Relaxed structures from a DFT study of ZnO (P63mc) with Mg on 2.78% of the Zn sites (1.2×10²¹ cm⁻³); periodic array of neutral dopants, at the undoped r2SCAN lattice

They can include metastable forms, forms that only their symmetry keeps from distorting, and reference structures, such as a clean host or a free molecule. Many lattices were held, and may come from another functional.

A doped cell (1 Mg, 36 O and 35 Zn atoms), relaxed in r2SCAN on the undoped crystal's lattice:
72
Lattice="9.7064 0 0 4.8532 8.406 0 0 0 10.4233" pbc="T T T"
Zn 3.237 1.867 0
Zn 9.703 1.869 -0.001
Zn 4.858 4.671 0.002
Zn 8.089 4.67 0.001
Zn 9.708 7.466 0.002
O 3.236 1.869 1.979
O 6.475 1.866 1.979
O 9.704 1.866 1.981
O 4.853 4.671 1.982
O 8.088 4.67 1.98
O 11.324 4.672 1.979
O 6.468 7.471 1.978
O 9.707 7.471 1.983
O 12.941 7.472 1.957
Zn 1.618 0.933 2.603
Zn 4.855 0.936 2.604
Zn 8.089 0.924 2.612
Zn 3.234 3.737 2.605
Zn 6.471 3.734 2.605
Zn 9.707 3.736 2.604
Zn 4.844 6.543 2.608
Zn 8.085 6.539 2.607
Zn 11.331 6.542 2.608
O 1.619 0.933 4.584
O 4.855 0.934 4.584
O 8.09 0.929 4.591
O 3.235 3.736 4.585
O 6.472 3.735 4.585
O 9.708 3.737 4.585
O 4.851 6.541 4.587
O 8.088 6.538 4.586
O 11.329 6.54 4.588
Zn 3.237 1.868 5.211
Zn 6.471 1.867 5.213
Zn 9.709 1.868 5.209
Zn 4.854 4.67 5.209
Zn 8.089 4.67 5.21
Zn 11.325 4.671 5.213
Zn 6.471 7.472 5.213
Zn 9.707 7.473 5.21
Zn 12.943 7.471 5.232
O 3.237 1.867 7.191
O 6.472 1.867 7.193
O 9.71 1.869 7.189
O 4.854 4.668 7.19
O 8.089 4.669 7.19
O 11.325 4.67 7.192
O 6.471 7.471 7.193
O 9.707 7.472 7.191
O 12.943 7.471 7.212
Zn 1.619 0.934 7.819
Zn 4.854 0.933 7.822
Zn 8.093 0.942 7.823
Zn 3.237 3.735 7.819
Zn 6.471 3.735 7.817
Zn 9.707 3.736 7.816
Zn 4.86 6.531 7.828
Zn 8.09 6.537 7.816
Zn 11.317 6.534 7.828
O 1.618 0.933 9.798
O 4.856 0.931 9.801
O 8.092 0.921 9.802
O 3.236 3.737 9.798
O 6.472 3.735 9.797
O 9.705 3.735 9.796
O 4.845 6.54 9.806
O 8.091 6.537 9.795
O 11.333 6.543 9.806
Zn 6.48 1.867 10.42
Zn 11.32 4.672 10.42
Zn 6.471 7.466 10.42
Mg 12.943 7.471 10.416
